Relaxed structures: Ge3N4

In Ge3N4, one Ge atom in 12 (site 2 of 2) was replaced by Al, Si or In. All runs used one cell of 28 atoms, in which the atoms and the lattice relaxed.

Al substituting for Ge (site 2 of 2) in Ge3N4 (P31c), 1 in 12, spin-polarized, relaxed in PBEsol:
28
Lattice="-0.0157 0.0008 5.9336 8.2608 0.0059 -0.0216 -4.1253 7.1425 0.0117" pbc="T T T"
N 2.341 4.685 -0.006
Ge 0.342 1.815 0.12
Ge -2.712 5.94 0.15
Ge 2.38 6.493 0.155
N 4.126 7.137 0.153
N 4.132 2.398 0.966
Ge 3.872 0.614 1.333
Ge 5.812 3.066 1.326
Ge 2.699 3.516 1.344
N 5.622 0.053 1.59
N 1.357 2.242 1.583
N -2.789 4.861 1.623
N 6.478 2.463 2.947
N 2.899 4.371 2.949
N 3.016 0.329 2.95
Ge 6.504 0.625 3.105
Ge 1.399 1.205 3.114
Ge 4.447 5.306 3.085
N 4.124 7.138 3.094
N -0.011 4.771 3.965
Ge -1.429 3.669 4.316
Al 1.685 4.078 4.297
Ge -0.256 6.551 4.311
N 1.24 2.285 4.551
N -2.816 4.876 4.585
N 1.49 7.129 4.581
N -1.251 2.771 5.93
N -1.124 6.841 5.925

Si substituting for Ge (site 2 of 2) in Ge3N4 (P31c), 1 in 12, relaxed in PBEsol:
28
Lattice="0.0188 -0.0108 5.9208 8.2033 -0.0062 0.0259 -4.1071 7.0935 -0.026" pbc="T T T"
Ge 0.344 1.806 0.129
Ge -2.718 5.902 0.129
Ge 2.364 6.473 0.109
N 8.202 -0.005 0.164
N 4.094 2.367 0.998
Ge 5.767 3.031 1.348
Ge 3.854 0.579 1.353
Ge 2.669 3.484 1.351
N 5.591 0 1.613
N 1.335 2.234 1.595
N 5.349 4.809 1.613
N 6.467 2.433 2.949
N 3.001 0.282 2.965
N 2.818 4.324 3.021
N 8.213 -0.013 3.147
Ge 6.487 0.602 3.109
Ge 1.405 1.19 3.111
Ge 4.414 5.269 3.135
N 0.096 4.693 3.969
Ge -1.372 3.621 4.281
Si 1.671 4.029 4.32
Ge -0.226 6.482 4.284
N 1.32 2.329 4.55
N -2.742 4.833 4.539
N 5.594 0.013 4.584
N -1.206 2.739 5.895
N 2.318 4.616 5.852
N -1.089 6.759 5.897

In substituting for Ge (site 2 of 2) in Ge3N4 (P31c), 1 in 12, spin-polarized, relaxed in PBEsol:
28
Lattice="-0.064 0.0241 6.0058 8.3204 0.0125 -0.0882 -4.1494 7.1963 0.0728" pbc="T T T"
N -1.248 2.781 0.046
Ge 0.334 1.81 0.142
N 2.431 4.781 0.101
Ge -2.736 5.99 0.186
Ge 2.41 6.578 0.225
N 4.159 7.198 0.183
N 4.192 2.395 0.902
Ge 3.89 0.625 1.334
Ge 5.862 3.094 1.33
Ge 2.773 3.498 1.315
N 5.642 0.06 1.597
N 1.364 2.289 1.598
N -2.729 4.909 1.67
N 3.087 4.386 2.858
N 3.019 0.407 2.969
N 6.467 2.48 2.985
Ge 4.549 5.405 3.043
Ge 6.52 0.628 3.125
Ge 1.362 1.222 3.123
N 4.129 7.21 3.095
N -0.258 4.891 3.95
In 1.663 4.202 4.27
Ge -1.553 3.696 4.437
Ge -0.33 6.663 4.421
N 1.163 2.207 4.619
N 5.387 4.937 4.615
N 1.473 7.127 4.654
N -1.191 6.94 6.044
